Relaxed structures: MgZrIrIn

Biaxial strain was applied to MgZrIrIn in the (001) plane. Positive strain is tensile. The atoms and the rest of the lattice relaxed, so that the only stress is the imposed one.

MgZrIrIn (F-43m), relaxed in LDA (GPAW):
{"group": "F-43m", "cell": {"a": 6.493}, "sites": [["In", "4d", 0.25, 0.25, 0.75], ["Ir", "4b", 0, 0, 0.5], ["Mg", "4a", 0, 0, 0], ["Zr", "4c", 0.25, 0.25, 0.25]]}

MgZrIrIn (F-43m), relaxed in LAK (VASP):
{"group": "F-43m", "cell": {"a": 6.67}, "sites": [["In", "4c", 0.25, 0.25, 0.25], ["Ir", "4b", 0, 0, 0.5], ["Mg", "4a", 0, 0, 0], ["Zr", "4d", 0.25, 0.25, 0.75]]}

MgZrIrIn (F-43m), relaxed in r2SCANh (VASP):
{"group": "F-43m", "cell": {"a": 6.58}, "sites": [["In", "4c", 0.25, 0.25, 0.25], ["Ir", "4b", 0, 0, 0.5], ["Mg", "4a", 0, 0, 0], ["Zr", "4d", 0.25, 0.25, 0.75]]}

MgZrIrIn (F-43m), relaxed in optB88-vdW (SIESTA):
{"group": "F-43m", "cell": {"a": 6.632}, "sites": [["In", "4d", 0.25, 0.25, 0.75], ["Ir", "4b", 0, 0, 0.5], ["Mg", "4a", 0, 0, 0], ["Zr", "4c", 0.25, 0.25, 0.25]]}

MgZrIrIn (F-43m), -1.5% biaxial strain in the (001) plane, relaxed in r2SCAN (VASP):
{"group": "I-4m2", "cell": {"a": 4.595, "c": 6.752}, "sites": [["In", "2c", 0, 0.5, 0.25], ["Ir", "2b", 0, 0, 0.5], ["Mg", "2a", 0, 0, 0], ["Zr", "2d", 0, 0.5, 0.75]]}

MgZrIrIn (F-43m), -1.5% biaxial strain in the (001) plane, relaxed in PBEsol (Quantum ESPRESSO):
{"group": "I-4m2", "cell": {"a": 4.564, "c": 6.713}, "sites": [["In", "2c", 0, 0.5, 0.25], ["Ir", "2b", 0, 0, 0.5], ["Mg", "2a", 0, 0, 0], ["Zr", "2d", 0, 0.5, 0.75]]}

MgZrIrIn (F-43m), -1.5% biaxial strain in the (001) plane, relaxed in LDA (GPAW):
{"group": "I-4m2", "cell": {"a": 4.522, "c": 6.652}, "sites": [["In", "2c", 0, 0.5, 0.25], ["Ir", "2b", 0, 0, 0.5], ["Mg", "2a", 0, 0, 0], ["Zr", "2d", 0, 0.5, 0.75]]}

MgZrIrIn (F-43m), -1.5% biaxial strain in the (001) plane, relaxed in LAK (VASP):
{"group": "I-4m2", "cell": {"a": 4.646, "c": 6.818}, "sites": [["In", "2c", 0, 0.5, 0.25], ["Ir", "2b", 0, 0, 0.5], ["Mg", "2a", 0, 0, 0], ["Zr", "2d", 0, 0.5, 0.75]]}

MgZrIrIn (F-43m), -1.5% biaxial strain in the (001) plane, relaxed in r2SCANh (VASP):
{"group": "I-4m2", "cell": {"a": 4.583, "c": 6.73}, "sites": [["In", "2c", 0, 0.5, 0.25], ["Ir", "2b", 0, 0, 0.5], ["Mg", "2a", 0, 0, 0], ["Zr", "2d", 0, 0.5, 0.75]]}

MgZrIrIn (F-43m), -1.5% biaxial strain in the (001) plane, relaxed in HSE06 (VASP):
{"group": "I-4m2", "cell": {"a": 4.582, "c": 6.728}, "sites": [["In", "2c", 0, 0.5, 0.25], ["Ir", "2b", 0, 0, 0.5], ["Mg", "2a", 0, 0, 0], ["Zr", "2d", 0, 0.5, 0.75]]}

MgZrIrIn (F-43m), -1.5% biaxial strain in the (001) plane, relaxed in optB88-vdW (SIESTA):
{"group": "I-4m2", "cell": {"a": 4.619, "c": 6.796}, "sites": [["In", "2c", 0, 0.5, 0.25], ["Ir", "2b", 0, 0, 0.5], ["Mg", "2a", 0, 0, 0], ["Zr", "2d", 0, 0.5, 0.75]]}

MgZrIrIn (F-43m), +1.5% biaxial strain in the (001) plane, relaxed in r2SCAN (VASP):
{"group": "I-4m2", "cell": {"a": 4.735, "c": 6.462}, "sites": [["In", "2c", 0, 0.5, 0.25], ["Ir", "2b", 0, 0, 0.5], ["Mg", "2a", 0, 0, 0], ["Zr", "2d", 0, 0.5, 0.75]]}

MgZrIrIn (F-43m), +1.5% biaxial strain in the (001) plane, relaxed in PBEsol (Quantum ESPRESSO):
{"group": "I-4m2", "cell": {"a": 4.703, "c": 6.414}, "sites": [["In", "2d", 0, 0.5, 0.75], ["Ir", "2b", 0, 0, 0.5], ["Mg", "2a", 0, 0, 0], ["Zr", "2c", 0, 0.5, 0.25]]}

MgZrIrIn (F-43m), +1.5% biaxial strain in the (001) plane, relaxed in LDA (GPAW):
{"group": "I-4m2", "cell": {"a": 4.66, "c": 6.353}, "sites": [["In", "2c", 0, 0.5, 0.25], ["Ir", "2b", 0, 0, 0.5], ["Mg", "2a", 0, 0, 0], ["Zr", "2d", 0, 0.5, 0.75]]}

MgZrIrIn (F-43m), +1.5% biaxial strain in the (001) plane, relaxed in LAK (VASP):
{"group": "I-4m2", "cell": {"a": 4.787, "c": 6.541}, "sites": [["In", "2d", 0, 0.5, 0.75], ["Ir", "2b", 0, 0, 0.5], ["Mg", "2a", 0, 0, 0], ["Zr", "2c", 0, 0.5, 0.25]]}

MgZrIrIn (F-43m), +1.5% biaxial strain in the (001) plane, relaxed in r2SCANh (VASP):
{"group": "I-4m2", "cell": {"a": 4.723, "c": 6.449}, "sites": [["In", "2c", 0, 0.5, 0.25], ["Ir", "2b", 0, 0, 0.5], ["Mg", "2a", 0, 0, 0], ["Zr", "2d", 0, 0.5, 0.75]]}

MgZrIrIn (F-43m), +1.5% biaxial strain in the (001) plane, relaxed in HSE06 (VASP):
{"group": "I-4m2", "cell": {"a": 4.721, "c": 6.446}, "sites": [["In", "2d", 0, 0.5, 0.75], ["Ir", "2b", 0, 0, 0.5], ["Mg", "2a", 0, 0, 0], ["Zr", "2c", 0, 0.5, 0.25]]}

MgZrIrIn (F-43m), +1.5% biaxial strain in the (001) plane, relaxed in optB88-vdW (SIESTA):
{"group": "I-4m2", "cell": {"a": 4.76, "c": 6.485}, "sites": [["In", "2d", 0, 0.5, 0.75], ["Ir", "2b", 0, 0, 0.5], ["Mg", "2a", 0, 0, 0], ["Zr", "2c", 0, 0.5, 0.25]]}

MgZrIrIn (F-43m), +3% biaxial strain in the (001) plane, relaxed in r2SCAN (VASP):
{"group": "I-4m2", "cell": {"a": 4.805, "c": 6.344}, "sites": [["In", "2d", 0, 0.5, 0.75], ["Ir", "2b", 0, 0, 0.5], ["Mg", "2a", 0, 0, 0], ["Zr", "2c", 0, 0.5, 0.25]]}

MgZrIrIn (F-43m), +3% biaxial strain in the (001) plane, relaxed in PBEsol (Quantum ESPRESSO):
{"group": "I-4m2", "cell": {"a": 4.773, "c": 6.295}, "sites": [["In", "2c", 0, 0.5, 0.25], ["Ir", "2b", 0, 0, 0.5], ["Mg", "2a", 0, 0, 0], ["Zr", "2d", 0, 0.5, 0.75]]}

MgZrIrIn (F-43m), +3% biaxial strain in the (001) plane, relaxed in LDA (GPAW):
{"group": "I-4m2", "cell": {"a": 4.729, "c": 6.233}, "sites": [["In", "2c", 0, 0.5, 0.25], ["Ir", "2b", 0, 0, 0.5], ["Mg", "2a", 0, 0, 0], ["Zr", "2d", 0, 0.5, 0.75]]}

MgZrIrIn (F-43m), +3% biaxial strain in the (001) plane, relaxed in LAK (VASP):
{"group": "I-4m2", "cell": {"a": 4.858, "c": 6.425}, "sites": [["In", "2c", 0, 0.5, 0.25], ["Ir", "2b", 0, 0, 0.5], ["Mg", "2a", 0, 0, 0], ["Zr", "2d", 0, 0.5, 0.75]]}

MgZrIrIn (F-43m), +3% biaxial strain in the (001) plane, relaxed in r2SCANh (VASP):
{"group": "I-4m2", "cell": {"a": 4.793, "c": 6.334}, "sites": [["In", "2c", 0, 0.5, 0.25], ["Ir", "2b", 0, 0, 0.5], ["Mg", "2a", 0, 0, 0], ["Zr", "2d", 0, 0.5, 0.75]]}

MgZrIrIn (F-43m), +3% biaxial strain in the (001) plane, relaxed in HSE06 (VASP):
{"group": "I-4m2", "cell": {"a": 4.791, "c": 6.33}, "sites": [["In", "2c", 0, 0.5, 0.25], ["Ir", "2b", 0, 0, 0.5], ["Mg", "2a", 0, 0, 0], ["Zr", "2d", 0, 0.5, 0.75]]}

MgZrIrIn (F-43m), +3% biaxial strain in the (001) plane, relaxed in optB88-vdW (SIESTA):
{"group": "I-4m2", "cell": {"a": 4.83, "c": 6.358}, "sites": [["In", "2c", 0, 0.5, 0.25], ["Ir", "2b", 0, 0, 0.5], ["Mg", "2a", 0, 0, 0], ["Zr", "2d", 0, 0.5, 0.75]]}

MgZrIrIn (F-43m), +3% biaxial strain in the (001) plane, other dimensions held, relaxed in r2SCAN (VASP):
{"group": "I-4m2", "cell": {"a": 4.805, "c": 6.597}, "sites": [["In", "2d", 0, 0.5, 0.75], ["Ir", "2b", 0, 0, 0.5], ["Mg", "2a", 0, 0, 0], ["Zr", "2c", 0, 0.5, 0.25]]}

MgZrIrIn (F-43m), +3% biaxial strain in the (001) plane, other dimensions held, relaxed in PBEsol (Quantum ESPRESSO):
{"group": "I-4m2", "cell": {"a": 4.773, "c": 6.553}, "sites": [["In", "2c", 0, 0.5, 0.25], ["Ir", "2b", 0, 0, 0.5], ["Mg", "2a", 0, 0, 0], ["Zr", "2d", 0, 0.5, 0.75]]}

MgZrIrIn (F-43m), +3% biaxial strain in the (001) plane, other dimensions held, relaxed in LDA (GPAW):
{"group": "I-4m2", "cell": {"a": 4.729, "c": 6.493}, "sites": [["In", "2c", 0, 0.5, 0.25], ["Ir", "2b", 0, 0, 0.5], ["Mg", "2a", 0, 0, 0], ["Zr", "2d", 0, 0.5, 0.75]]}

MgZrIrIn (F-43m), +3% biaxial strain in the (001) plane, other dimensions held, relaxed in LAK (VASP):
{"group": "I-4m2", "cell": {"a": 4.858, "c": 6.67}, "sites": [["In", "2c", 0, 0.5, 0.25], ["Ir", "2b", 0, 0, 0.5], ["Mg", "2a", 0, 0, 0], ["Zr", "2d", 0, 0.5, 0.75]]}

MgZrIrIn (F-43m), +3% biaxial strain in the (001) plane, other dimensions held, relaxed in r2SCANh (VASP):
{"group": "I-4m2", "cell": {"a": 4.793, "c": 6.58}, "sites": [["In", "2c", 0, 0.5, 0.25], ["Ir", "2b", 0, 0, 0.5], ["Mg", "2a", 0, 0, 0], ["Zr", "2d", 0, 0.5, 0.75]]}

MgZrIrIn (F-43m), +3% biaxial strain in the (001) plane, other dimensions held, relaxed in HSE06 (VASP):
{"group": "I-4m2", "cell": {"a": 4.791, "c": 6.578}, "sites": [["In", "2c", 0, 0.5, 0.25], ["Ir", "2b", 0, 0, 0.5], ["Mg", "2a", 0, 0, 0], ["Zr", "2d", 0, 0.5, 0.75]]}

MgZrIrIn (F-43m), +3% biaxial strain in the (001) plane, other dimensions held, relaxed in optB88-vdW (SIESTA):
{"group": "I-4m2", "cell": {"a": 4.83, "c": 6.632}, "sites": [["In", "2c", 0, 0.5, 0.25], ["Ir", "2b", 0, 0, 0.5], ["Mg", "2a", 0, 0, 0], ["Zr", "2d", 0, 0.5, 0.75]]}
